Relaxed structures: Rb3FeO3

In Rb3FeO3, one Fe atom in 6 was replaced by Mg, Co or Sn. All runs used one cell of 42 atoms, in which the atoms and the lattice relaxed.

Mg substituting for Fe in Rb3FeO3 (C2/m), 1 in 6, spin-polarized, relaxed in HSE06:
42
Lattice="-2.0995 -5.7892 -6.6747 -2.0995 5.7892 -6.6747 9.0513 0 -6.6069" pbc="T T T"
Fe 3.101 0 -17.603
O 5.049 0 -17.599
O 3.096 0 -15.647
Fe 5.037 0 -15.646
O 5.741 -1.518 -14.848
O 5.741 1.518 -14.848
Rb 0.724 0 -14.399
Rb 6.93 -3.553 -13.265
Rb 3.256 -2.235 -13.326
Rb 3.256 2.235 -13.326
Rb 6.93 3.553 -13.265
Rb -1.73 0 -12.39
Rb 5.724 0 -12.226
O 0.698 -1.364 -11.754
O 0.698 1.364 -11.754
O 4.501 -4.263 -11.709
O 4.501 4.263 -11.709
O 3.278 0 -11.017
Fe 1.426 0 -10.943
Rb 2.522 -3.008 -9.966
Rb -1.312 -2.752 -9.981
Rb -1.312 2.752 -9.981
Rb 2.522 3.008 -9.966
Rb 6.144 -2.762 -9.917
Rb 6.144 2.762 -9.917
O 1.35 0 -9.097
Mg 3.401 0 -8.952
O 0.413 -4.268 -8.268
O 0.413 4.268 -8.268
O 4.098 -1.62 -8.138
O 4.098 1.62 -8.138
Rb 6.491 0 -7.665
Rb -0.932 0 -7.648
Rb 1.635 -2.216 -6.686
Rb 1.635 2.216 -6.686
Rb 4.165 0 -5.622
O -0.875 -1.523 -5.081
O -0.875 1.523 -5.081
Fe -0.167 0 -4.299
O 1.778 0 -4.334
Fe 1.797 0 -2.382
O -0.146 0 -2.343

Mg substituting for Fe in Rb3FeO3 (C2/m), 1 in 6, spin-polarized, relaxed in PBEsol:
42
Lattice="-2.033 -5.6958 -6.5259 -2.033 5.6958 -6.5259 9.0141 0 -6.5387" pbc="T T T"
O 5.152 0 -17.315
Fe 3.232 0 -17.217
Fe 5.092 0 -15.386
O 3.176 0 -15.291
O 5.793 -1.51 -14.577
O 5.793 1.51 -14.577
Rb 0.781 0 -14.146
Rb 3.319 -2.133 -13.073
Rb 3.319 2.133 -13.073
Rb 6.964 -3.535 -13.048
Rb 6.964 3.535 -13.048
Rb -1.617 0 -12.174
Rb 5.783 0 -12.028
O 0.749 -1.382 -11.577
O 0.749 1.382 -11.577
O 4.56 -4.186 -11.48
O 4.56 4.186 -11.48
Fe 1.463 0 -10.761
O 3.325 0 -10.849
Rb 2.546 -2.964 -9.795
Rb -1.235 -2.662 -9.785
Rb -1.235 2.662 -9.785
Rb 2.546 2.964 -9.795
Rb 6.169 -2.688 -9.745
Rb 6.169 2.688 -9.745
O 1.399 0 -8.915
Mg 3.448 0 -8.796
O 0.445 -4.18 -8.131
O 0.445 4.18 -8.131
O 4.139 -1.619 -7.979
O 4.139 1.619 -7.979
Rb -0.872 0 -7.48
Rb 6.49 0 -7.502
Rb 1.673 -2.15 -6.55
Rb 1.673 2.15 -6.55
Rb 4.201 0 -5.498
O -0.827 -1.513 -4.973
O -0.827 1.513 -4.973
O 1.797 0 -4.324
Fe -0.118 0 -4.184
Fe 1.76 0 -2.395
O -0.158 0 -2.255

Mg substituting for Fe in Rb3FeO3 (C2/m), 1 in 6, spin-polarized, relaxed in r2SCAN:
42
Lattice="-2.0882 -5.7275 -6.6041 -2.0882 5.7275 -6.6041 9.0811 0 -6.5618" pbc="T T T"
O 5.093 0 -17.459
Fe 3.146 0 -17.42
O 3.147 0 -15.469
Fe 5.087 0 -15.509
O 5.788 -1.515 -14.703
O 5.788 1.515 -14.703
Rb 0.752 0 -14.264
Rb 6.975 -3.558 -13.152
Rb 3.292 -2.162 -13.195
Rb 3.292 2.162 -13.195
Rb 6.975 3.558 -13.152
Rb -1.698 0 -12.274
Rb 5.77 0 -12.118
O 0.716 -1.377 -11.658
O 0.716 1.377 -11.658
O 4.533 -4.206 -11.605
O 4.533 4.206 -11.605
O 3.299 0 -10.934
Fe 1.437 0 -10.845
Rb 2.528 -2.996 -9.884
Rb -1.293 -2.692 -9.883
Rb -1.293 2.692 -9.883
Rb 2.528 2.996 -9.884
Rb 6.177 -2.715 -9.828
Rb 6.177 2.715 -9.828
O 1.385 0 -8.995
Mg 3.435 0 -8.88
O 0.432 -4.207 -8.19
O 0.432 4.207 -8.19
O 4.13 -1.614 -8.066
O 4.13 1.614 -8.066
Rb -0.913 0 -7.563
Rb 6.524 0 -7.588
Rb 1.657 -2.165 -6.61
Rb 1.657 2.165 -6.61
Rb 4.194 0 -5.567
O -0.868 -1.521 -5.03
O -0.868 1.521 -5.03
O 1.782 0 -4.327
Fe -0.16 0 -4.243
Fe 1.806 0 -2.378
O -0.135 0 -2.292

Co substituting for Fe in Rb3FeO3 (C2/m), 1 in 6, spin-polarized, relaxed in HSE06:
42
Lattice="-2.0975 -5.7943 -6.6417 -2.0975 5.7943 -6.6417 9.0519 0 -6.5765" pbc="T T T"
Fe 3.072 0 -17.51
O 5.014 0 -17.534
O 3.081 0 -15.558
Fe 5.025 0 -15.58
O 5.729 -1.522 -14.793
O 5.729 1.522 -14.793
Rb 0.703 0 -14.284
Rb 3.238 -2.202 -13.225
Rb 3.238 2.202 -13.225
Rb -1.664 0 -12.251
Rb 5.759 0 -12.191
O 4.458 -4.275 -11.66
O 0.74 -1.524 -11.708
O 0.74 1.524 -11.708
O 4.458 4.275 -11.66
Fe 1.457 0 -10.901
O 3.381 0 -10.904
Rb -1.285 -2.76 -9.964
Rb -1.285 2.76 -9.964
Rb 2.411 -2.989 -9.934
Rb 6.149 -2.765 -9.91
Rb 6.149 2.765 -9.91
Rb 2.411 2.989 -9.934
O 1.48 0 -8.967
Co 3.465 0 -8.905
O 0.385 -4.271 -8.203
O 4.106 -1.515 -8.188
O 4.106 1.515 -8.188
O 0.385 4.271 -8.203
Rb -0.899 0 -7.664
Rb 6.55 0 -7.581
Rb -2.088 -3.56 -6.645
Rb 1.615 -2.215 -6.629
Rb 1.615 2.215 -6.629
Rb -2.088 3.56 -6.645
Rb 4.148 0 -5.545
O -0.876 -1.521 -5.068
O -0.876 1.521 -5.068
Fe -0.171 0 -4.28
O 1.771 0 -4.3
O -0.168 0 -2.326
Fe 1.777 0 -2.345

Co substituting for Fe in Rb3FeO3 (C2/m), 1 in 6, spin-polarized, relaxed in PBEsol:
42
Lattice="-2.0277 -5.6931 -6.4827 -2.0277 5.6931 -6.4827 9.0123 0 -6.5024" pbc="T T T"
O 5.123 0 -17.236
Fe 3.205 0 -17.111
Fe 5.078 0 -15.306
O 3.162 0 -15.183
O 5.78 -1.514 -14.509
O 5.78 1.514 -14.509
Rb 0.77 0 -14.014
Rb 3.303 -2.109 -12.964
Rb 3.303 2.109 -12.964
Rb -1.545 0 -12.012
Rb 5.809 0 -11.972
O 0.809 -1.516 -11.497
O 0.809 1.516 -11.497
O 4.519 -4.179 -11.422
O 4.519 4.179 -11.422
Fe 1.513 0 -10.679
O 3.424 0 -10.712
Rb -1.208 -2.675 -9.751
Rb -1.208 2.675 -9.751
Rb 2.462 -2.932 -9.74
Rb 6.169 -2.679 -9.732
Rb 6.169 2.679 -9.732
Rb 2.462 2.932 -9.74
O 1.534 0 -8.764
Co 3.511 0 -8.722
O 0.427 -4.176 -8.05
O 0.427 4.176 -8.05
O 4.137 -1.52 -8.002
O 4.137 1.52 -8.002
Rb -0.853 0 -7.489
Rb 6.528 0 -7.432
Rb -2.019 -3.545 -6.487
Rb 1.649 -2.117 -6.503
Rb 1.649 2.117 -6.503
Rb -2.019 3.545 -6.487
Rb 4.184 0 -5.423
O -0.827 -1.513 -4.96
O -0.827 1.513 -4.96
O 1.791 0 -4.284
Fe -0.125 0 -4.162
Fe 1.746 0 -2.355
O -0.174 0 -2.233

Co substituting for Fe in Rb3FeO3 (C2/m), 1 in 6, spin-polarized, relaxed in r2SCAN:
42
Lattice="-2.0892 -5.7282 -6.5683 -2.0892 5.7282 -6.5683 9.0797 0 -6.5238" pbc="T T T"
O 5.05 0 -17.387
Fe 3.109 0 -17.316
O 3.125 0 -15.367
Fe 5.067 0 -15.436
O 5.77 -1.52 -14.642
O 5.77 1.52 -14.642
Rb 0.722 0 -14.146
Rb 3.266 -2.134 -13.093
Rb 3.266 2.134 -13.093
Rb -1.642 0 -12.13
Rb 5.793 0 -12.073
O 0.754 -1.522 -11.602
O 0.754 1.522 -11.602
O 4.486 -4.21 -11.543
O 4.486 4.21 -11.543
Fe 1.468 0 -10.787
O 3.391 0 -10.816
Rb -1.271 -2.706 -9.861
Rb -1.271 2.706 -9.861
Rb 2.435 -2.965 -9.834
Rb 6.18 -2.71 -9.815
Rb 6.18 2.71 -9.815
Rb 2.435 2.965 -9.834
O 1.509 0 -8.856
Co 3.501 0 -8.813
O 0.402 -4.206 -8.121
O 4.139 -1.515 -8.092
O 4.139 1.515 -8.092
O 0.402 4.206 -8.121
Rb -0.894 0 -7.581
Rb 6.571 0 -7.505
Rb -2.08 -3.563 -6.572
Rb 1.63 -2.142 -6.566
Rb 1.63 2.142 -6.566
Rb -2.08 3.563 -6.572
Rb 4.174 0 -5.484
O -0.873 -1.519 -5.019
O -0.873 1.519 -5.019
O 1.771 0 -4.291
Fe -0.17 0 -4.224
O -0.159 0 -2.274
Fe 1.785 0 -2.341

Sn substituting for Fe in Rb3FeO3 (C2/m), 1 in 6, spin-polarized, relaxed in HSE06:
42
Lattice="-2.1416 -5.8372 -6.7045 -2.1416 5.8372 -6.7045 9.0691 0 -6.5845" pbc="T T T"
Fe 3.012 0 -17.579
O 4.958 0 -17.619
Fe 5.001 0 -15.665
O 3.056 0 -15.623
O 5.727 -1.52 -14.885
O 5.727 1.52 -14.885
Rb 0.635 0 -14.407
Rb 3.217 -2.2 -13.297
Rb 3.217 2.2 -13.297
Rb -1.795 0 -12.395
Rb 5.798 0 -12.311
O 0.558 -1.534 -11.757
O 0.558 1.534 -11.757
O 4.442 -4.315 -11.664
O 4.442 4.315 -11.664
O 3.22 0 -11.275
Fe 1.307 0 -11.055
Rb 2.276 -3.065 -10.01
Rb -1.41 -2.813 -10.043
Rb -1.41 2.813 -10.043
Rb 2.276 3.065 -10.01
Rb 6.147 -2.811 -9.923
Rb 6.147 2.811 -9.923
Sn 3.648 0 -9.162
O 1.583 0 -9.097
O 0.328 -4.313 -8.287
O 0.328 4.313 -8.287
O 4.046 -1.64 -8.072
O 4.046 1.64 -8.072
Rb -0.865 0 -7.79
Rb 6.662 0 -7.499
Rb -2.111 -3.533 -6.684
Rb -2.111 3.533 -6.684
Rb 1.596 -2.27 -6.638
Rb 1.596 2.27 -6.638
Rb 4.153 0 -5.577
O -0.871 -1.52 -5.144
O -0.871 1.52 -5.144
Fe -0.179 0 -4.337
O 1.768 0 -4.327
O -0.179 0 -2.377
Fe 1.763 0 -2.372

Sn substituting for Fe in Rb3FeO3 (C2/m), 1 in 6, spin-polarized, relaxed in PBEsol:
42
Lattice="-2.0945 -5.7453 -6.5681 -2.0945 5.7453 -6.5681 9.017 0 -6.4981" pbc="T T T"
O 5.019 0 -17.344
Fe 3.098 0 -17.202
Fe 5.019 0 -15.41
O 3.103 0 -15.27
O 5.74 -1.512 -14.618
O 5.74 1.512 -14.618
Rb 0.656 0 -14.191
Rb 3.246 -2.106 -13.059
Rb 3.246 2.106 -13.059
Rb -1.715 0 -12.207
Rb 5.809 0 -12.104
O 0.606 -1.546 -11.614
O 0.606 1.546 -11.614
O 4.47 -4.23 -11.422
O 4.47 4.23 -11.422
O 3.24 0 -11.031
Fe 1.295 0 -10.9
Rb -1.353 -2.729 -9.867
Rb -1.353 2.729 -9.867
Rb 2.288 -2.991 -9.847
Rb 6.162 -2.745 -9.751
Rb 6.162 2.745 -9.751
Rb 2.288 2.991 -9.847
O 1.555 0 -8.895
Sn 3.608 0 -8.949
O 0.338 -4.225 -8.167
O 0.338 4.225 -8.167
O 4.129 -1.631 -7.893
O 4.129 1.631 -7.893
Rb -0.855 0 -7.64
Rb 6.619 0 -7.327
Rb -2.067 -3.523 -6.555
Rb -2.067 3.523 -6.555
Rb 1.597 -2.172 -6.528
Rb 1.597 2.172 -6.528
Rb 4.19 0 -5.41
O -0.857 -1.513 -5.037
O -0.857 1.513 -5.037
O 1.764 0 -4.322
Fe -0.159 0 -4.228
Fe 1.723 0 -2.388
O -0.199 0 -2.292

Sn substituting for Fe in Rb3FeO3 (C2/m), 1 in 6, spin-polarized, relaxed in r2SCAN:
42
Lattice="-2.1407 -5.7758 -6.6399 -2.1407 5.7758 -6.6399 9.0909 0 -6.5292" pbc="T T T"
O 4.973 0 -17.489
Fe 3.028 0 -17.394
Fe 5.032 0 -15.536
O 3.09 0 -15.444
O 5.759 -1.518 -14.751
O 5.759 1.518 -14.751
Rb 0.644 0 -14.28
Rb 3.235 -2.145 -13.182
Rb 3.235 2.145 -13.182
Rb -1.781 0 -12.29
Rb 5.814 0 -12.215
O 0.569 -1.536 -11.67
O 0.569 1.536 -11.67
O 4.453 -4.254 -11.544
O 4.453 4.254 -11.544
O 3.22 0 -11.182
Fe 1.301 0 -10.954
Rb -1.403 -2.766 -9.955
Rb -1.403 2.766 -9.955
Rb 2.29 -3.036 -9.924
Rb 2.29 3.036 -9.924
Rb 6.182 -2.76 -9.834
Rb 6.182 2.76 -9.834
Sn 3.671 0 -9.077
O 1.601 0 -8.985
O 0.332 -4.253 -8.211
O 0.332 4.253 -8.211
O 4.086 -1.635 -7.975
O 4.086 1.635 -7.975
Rb -0.866 0 -7.72
Rb 6.665 0 -7.411
Rb -2.113 -3.546 -6.62
Rb 1.598 -2.197 -6.586
Rb 1.598 2.197 -6.586
Rb -2.113 3.546 -6.62
Rb 4.169 0 -5.501
O -0.887 -1.518 -5.095
O -0.887 1.518 -5.095
Fe -0.194 0 -4.283
O 1.753 0 -4.317
Fe 1.764 0 -2.364
O -0.18 0 -2.324
